Relaxed structures: MgNi5

In MgNi5, every Mg atom was replaced by Al, Zn or Cd. Each began in the structure of MgNi5, and the atoms and the lattice relaxed within its symmetry.

MgNi5 (Cmmm), spin-polarized, relaxed in rVV10 (our DFT code):
{"group": "Cmmm", "cell": {"a": 3.627, "b": 10.887, "c": 3.599}, "sites": [["Mg", "2a", 0, 0, 0], ["Ni", "2c", 0, 0.5, 0.5], ["Ni", "4i", 0, 0.3287, 0], ["Ni", "4j", 0, 0.1727, 0.5]]}

AlNi5 (Cmmm), spin-polarized, relaxed in PBEsol (VASP):
{"group": "Cmmm", "cell": {"a": 3.519, "b": 10.461, "c": 3.487}, "sites": [["Al", "2a", 0, 0, 0], ["Ni", "2c", 0, 0.5, 0.5], ["Ni", "4i", 0, 0.3323, 0], ["Ni", "4j", 0, 0.1694, 0.5]]}

AlNi5 (Cmmm), spin-polarized, relaxed in rVV10 (our DFT code):
{"group": "Cmmm", "cell": {"a": 3.589, "b": 10.656, "c": 3.551}, "sites": [["Al", "2a", 0, 0, 0], ["Ni", "2c", 0, 0.5, 0.5], ["Ni", "4i", 0, 0.3331, 0], ["Ni", "4j", 0, 0.1687, 0.5]]}

ZnNi5 (Cmmm), spin-polarized, relaxed in rVV10 (our DFT code):
{"group": "Cmmm", "cell": {"a": 3.58, "b": 10.708, "c": 3.571}, "sites": [["Ni", "2c", 0, 0.5, 0.5], ["Ni", "4i", 0, 0.3314, 0], ["Ni", "4j", 0, 0.1696, 0.5], ["Zn", "2a", 0, 0, 0]]}

CdNi5 (Cmmm), spin-polarized, relaxed in rVV10 (our DFT code):
{"group": "Cmmm", "cell": {"a": 3.698, "b": 11.006, "c": 3.68}, "sites": [["Cd", "2a", 0, 0, 0], ["Ni", "2c", 0, 0.5, 0.5], ["Ni", "4i", 0, 0.3253, 0], ["Ni", "4j", 0, 0.1761, 0.5]]}

CdNi5 (Cmmm), spin-polarized, relaxed in r2SCAN (our DFT code) (doubtful):
{"group": "Cmmm", "cell": {"a": 3.628, "b": 10.848, "c": 3.621}, "sites": [["Cd", "2a", 0, 0, 0], ["Ni", "2c", 0, 0.5, 0.5], ["Ni", "4i", 0, 0.3247, 0], ["Ni", "4j", 0, 0.1757, 0.5]]}

ZnNi5 (Cmmm), held on the lattice of MgNi5, spin-polarized, relaxed in PBEsol (VASP):
{"group": "Cmmm", "cell": {"a": 3.558, "b": 10.678, "c": 3.532}, "sites": [["Ni", "2c", 0, 0.5, 0.5], ["Ni", "4i", 0, 0.3309, 0], ["Ni", "4j", 0, 0.1702, 0.5], ["Zn", "2a", 0, 0, 0]]}

ZnNi5 (Cmmm), held on the lattice of MgNi5, spin-polarized, relaxed in rVV10 (our DFT code):
{"group": "Cmmm", "cell": {"a": 3.627, "b": 10.887, "c": 3.6}, "sites": [["Ni", "2c", 0, 0.5, 0.5], ["Ni", "4i", 0, 0.3311, 0], ["Ni", "4j", 0, 0.17, 0.5], ["Zn", "2a", 0, 0, 0]]}

ZnNi5 (Cmmm), held on the lattice of MgNi5, spin-polarized, relaxed in r2SCAN (our DFT code) (doubtful):
{"group": "Cmmm", "cell": {"a": 3.565, "b": 10.744, "c": 3.549}, "sites": [["Ni", "2c", 0, 0.5, 0.5], ["Ni", "4i", 0, 0.3302, 0], ["Ni", "4j", 0, 0.1696, 0.5], ["Zn", "2a", 0, 0, 0]]}
